Computed properties of Cd3HgSTe3 (Pm)

The starting structure is that of CdTe (P6_3mc), with 1/4 of the Cd replaced by Hg and 1/4 of the Te replaced by S in one ordered arrangement.

Structure relaxed by PBEsol in the program GPAW. Relaxed separately: the machine-learned potential PET-OMAD-S and r2SCAN (VASP).

Computing times, on virtual CPUs of a shared server
Method | k-points | One run
PBEsol (GPAW) | 3×6×3 | 2.5 min on 2 CPUs
r2SCAN (VASP) | 3×6×3 | not given
PET-OMAD-S | n/a | under 1 s on 1 CPU
One run is the wall time to compute the 8-atom cell from scratch, at fixed geometry with those k-points, plus any analysis of its bands, orbitals and charges, which differs between methods.

Spin-orbit coupling is left out of the properties listed below, though the crystal holds Hg and Te. The formation energy's elemental references include the S8 molecule.

Property | PBEsol | PET-OMAD-S | r2SCAN
Band gap (eV) | 0.00 | n/a | 0.24
Formation energy (eV/atom) | −0.342 | −0.334 | −0.471
Volume per atom (Å³) | 31.59 | 31.79 | 32.82
Bulk modulus (GPa) | 45 | 43 | n/a
Shear modulus (GPa) | 14 | 13 | n/a
Debye temperature from elasticity (K) | 157 | 154 | n/a
Highest TO phonon at Γ (cm⁻¹) | 262 | 258 | n/a

It has no band gap in PBEsol.

At 0 K, PBEsol finds no imaginary vibration at the zone centre.

{"space_group": "Pm (No. 6)", "abc_angstrom": [7.32, 4.467, 7.729], "angles": [90, 90.17, 90], "sites": [["S", "1b", 0.6203, 0.5, 0.8307], ["Cd", "1a", 0.0105, 0, 0.3368], ["Cd", "1b", 0.5145, 0.5, 0.1427], ["Cd", "1b", 0.9646, 0.5, 0.8353], ["Te", "1a", 0.6292, 0, 0.3341], ["Te", "1b", 0.1321, 0.5, 0.1594], ["Te", "1a", 0.1218, 0, 0.6787], ["Hg", "1a", 0.507, 0, 0.6822]]}

Hg has 2 S at 2.64 and 2 Te at 2.82 to 2.84 Å.